Relaxed structures: Y4ScSb5

The outermost plane of Y on both faces of a (100) film of Y4ScSb5 was replaced by La, Dy or Lu. The film has 30 atoms in its cell. They relaxed, at the in-plane lattice that an earlier step gave it.

A (100) film of Y4ScSb5, about 14 Å thick ({310} on the underlying cubic axes), relaxed in PBEsol:
30
Lattice="6.0663 0 0 0 9.5729 0 0 0 26.5634" pbc="T T F"
Sb 0 8.714 6.377
Y 3.033 8.901 6.692
Sb 3.033 2.132 7.48
Y 0 1.877 7.706
Sb 0 4.768 8.415
Sc 3.033 4.693 8.717
Y 0 7.646 9.292
Sb 3.033 7.568 9.341
Y 3.033 0.923 10.393
Sb 0 0.91 10.528
Sb 3.033 3.812 11.389
Y 0 3.857 11.385
Y 3.033 6.716 12.292
Sb 0 6.788 12.295
Sc 0 0 13.282
Sb 3.033 0 13.282
Sb 0 2.785 14.268
Y 3.033 2.857 14.272
Y 0 5.716 15.178
Sb 3.033 5.761 15.174
Sb 0 8.663 16.036
Y 3.033 8.65 16.17
Sb 3.033 2.005 17.222
Y 0 1.927 17.272
Sc 3.033 4.88 17.846
Sb 0 4.805 18.149
Y 0 7.696 18.857
Sb 3.033 7.441 19.083
Y 3.033 0.672 19.871
Sb 0 0.859 20.186

A (100) film of Y4ScSb5, about 14 Å thick ({310} on the underlying cubic axes), relaxed in r2SCAN:
30
Lattice="6.0663 0 0 0 9.5729 0 0 0 26.5634" pbc="T T F"
Sb 0 8.658 6.21
Y 3.033 8.848 6.539
Sb 3.033 2.093 7.36
Y 0 1.834 7.582
Sb 0 4.725 8.338
Sc 3.033 4.651 8.639
Sb 3.033 7.543 9.249
Y 0 7.609 9.184
Y 3.033 0.899 10.332
Sb 0 0.882 10.46
Y 0 3.839 11.345
Sb 3.033 3.798 11.353
Y 3.033 6.714 12.268
Sb 0 6.782 12.275
Sc 0 0 13.282
Sb 3.033 0 13.282
Sb 0 2.791 14.289
Y 3.033 2.859 14.295
Y 0 5.734 15.218
Sb 3.033 5.775 15.211
Sb 0 8.691 16.103
Y 3.033 8.674 16.232
Sb 3.033 2.03 17.314
Y 0 1.964 17.379
Sc 3.033 4.922 17.925
Sb 0 4.848 18.226
Y 0 7.739 18.982
Sb 3.033 7.48 19.204
Y 3.033 0.725 20.024
Sb 0 0.915 20.353

A (100) film of Y4ScSb5, about 14 Å thick ({310} on the underlying cubic axes), with La for the outermost Y, relaxed in PBEsol:
30
Lattice="6.0663 0 0 0 9.5729 0 0 0 26.8103" pbc="T T F"
Sb 0 8.76 6.543
La 3.033 8.805 6.591
Sb 3.033 2.122 7.59
Y 0 1.918 7.859
Sb 0 4.799 8.538
Sc 3.033 4.69 8.852
Sb 3.033 7.572 9.444
Y 0 7.656 9.455
Y 3.033 0.919 10.509
Sb 0 0.92 10.656
Sb 3.033 3.804 11.52
Y 0 3.867 11.506
Y 3.033 6.717 12.406
Sb 0 6.79 12.431
Sc 0 0 13.405
Sb 3.033 0 13.405
Sb 0 2.783 14.379
Y 3.033 2.856 14.405
Y 0 5.706 15.304
Sb 3.033 5.769 15.29
Sb 0 8.653 16.154
Y 3.033 8.654 16.302
Y 0 1.917 17.355
Sb 3.033 2.001 17.366
Sc 3.033 4.883 17.958
Sb 0 4.774 18.272
Y 0 7.655 18.951
Sb 3.033 7.451 19.22
La 3.033 0.768 20.219
Sb 0 0.813 20.267

A (100) film of Y4ScSb5, about 14 Å thick ({310} on the underlying cubic axes), with La for the outermost Y, relaxed in r2SCAN:
30
Lattice="6.0663 0 0 0 9.5729 0 0 0 26.8103" pbc="T T F"
Sb 0 8.689 6.368
La 3.033 8.752 6.437
Sb 3.033 2.089 7.47
Y 0 1.86 7.73
Sb 0 4.747 8.459
Sc 3.033 4.648 8.775
Y 0 7.614 9.341
Sb 3.033 7.543 9.362
Y 3.033 0.894 10.444
Sb 0 0.889 10.588
Y 0 3.844 11.469
Sb 3.033 3.79 11.483
Y 3.033 6.714 12.383
Sb 0 6.783 12.406
Sc 0 0 13.405
Sb 3.033 0 13.405
Sb 0 2.79 14.405
Y 3.033 2.859 14.427
Y 0 5.729 15.341
Sb 3.033 5.783 15.327
Sb 0 8.684 16.223
Y 3.033 8.679 16.366
Sb 3.033 2.03 17.449
Y 0 1.959 17.47
Sc 3.033 4.925 18.035
Sb 0 4.826 18.351
Y 0 7.713 19.081
Sb 3.033 7.484 19.34
La 3.033 0.821 20.373
Sb 0 0.884 20.442

A (100) film of Y4ScSb5, about 14 Å thick ({310} on the underlying cubic axes), with Dy for the outermost Y, spin-polarized, relaxed in PBEsol:
30
Lattice="6.0663 0 0 0 9.5729 0 0 0 26.8103" pbc="T T F"
Sb 0 8.72 6.535
Dy 3.033 8.855 6.731
Sb 3.033 2.126 7.599
Y 0 1.885 7.825
Sb 0 4.772 8.546
Sc 3.033 4.684 8.84
Y 0 7.643 9.429
Sb 3.033 7.558 9.455
Y 3.033 0.912 10.497
Sb 0 0.911 10.652
Sb 3.033 3.803 11.517
Y 0 3.856 11.508
Y 3.033 6.715 12.407
Sb 0 6.788 12.427
Sc 0 0 13.405
Sb 3.033 0 13.405
Sb 0 2.785 14.384
Y 3.033 2.858 14.403
Y 0 5.717 15.302
Sb 3.033 5.77 15.294
Sb 0 8.662 16.158
Y 3.033 8.661 16.314
Y 0 1.93 17.381
Sb 3.033 2.015 17.355
Sc 3.033 4.889 17.97
Sb 0 4.801 18.264
Y 0 7.688 18.985
Sb 3.033 7.447 19.211
Dy 3.033 0.718 20.079
Sb 0 0.853 20.275

A (100) film of Y4ScSb5, about 14 Å thick ({310} on the underlying cubic axes), with Lu for the outermost Y, relaxed in PBEsol:
30
Lattice="6.0663 0 0 0 9.5729 0 0 0 26.8103" pbc="T T F"
Sb 0 8.709 6.511
Lu 3.033 8.924 6.884
Sb 3.033 2.123 7.597
Y 0 1.874 7.829
Sb 0 4.765 8.537
Sc 3.033 4.685 8.834
Y 0 7.643 9.42
Sb 3.033 7.564 9.46
Y 3.033 0.922 10.518
Sb 0 0.909 10.652
Sb 3.033 3.812 11.51
Y 0 3.856 11.507
Y 3.033 6.716 12.416
Sb 0 6.786 12.42
Sc 0 0 13.405
Sb 3.033 0 13.405
Sb 0 2.787 14.39
Y 3.033 2.857 14.394
Y 0 5.717 15.304
Sb 3.033 5.761 15.3
Sb 0 8.664 16.158
Y 3.033 8.651 16.292
Y 0 1.93 17.39
Sb 3.033 2.009 17.351
Sc 3.033 4.888 17.976
Sb 0 4.808 18.273
Y 0 7.699 18.981
Sb 3.033 7.45 19.213
Lu 3.033 0.649 19.927
Sb 0 0.864 20.299

A (100) film of Y4ScSb5, about 14 Å thick ({310} on the underlying cubic axes), with Lu for the outermost Y, relaxed in r2SCAN:
30
Lattice="6.0663 0 0 0 9.5729 0 0 0 26.8103" pbc="T T F"
Sb 0 8.655 6.35
Lu 3.033 8.871 6.738
Sb 3.033 2.08 7.479
Y 0 1.83 7.705
Sb 0 4.722 8.46
Sc 3.033 4.643 8.754
Y 0 7.607 9.311
Sb 3.033 7.54 9.366
Y 3.033 0.899 10.458
Sb 0 0.881 10.585
Y 0 3.838 11.467
Sb 3.033 3.799 11.473
Y 3.033 6.713 12.392
Sb 0 6.781 12.399
Sc 0 0 13.405
Sb 3.033 0 13.405
Sb 0 2.792 14.411
Y 3.033 2.859 14.418
Y 0 5.735 15.343
Sb 3.033 5.774 15.337
Sb 0 8.692 16.225
Y 3.033 8.674 16.352
Sb 3.033 2.033 17.444
Y 0 1.966 17.499
Sc 3.033 4.93 18.056
Sb 0 4.851 18.35
Y 0 7.743 19.105
Sb 3.033 7.493 19.331
Lu 3.033 0.702 20.073
Sb 0 0.918 20.46
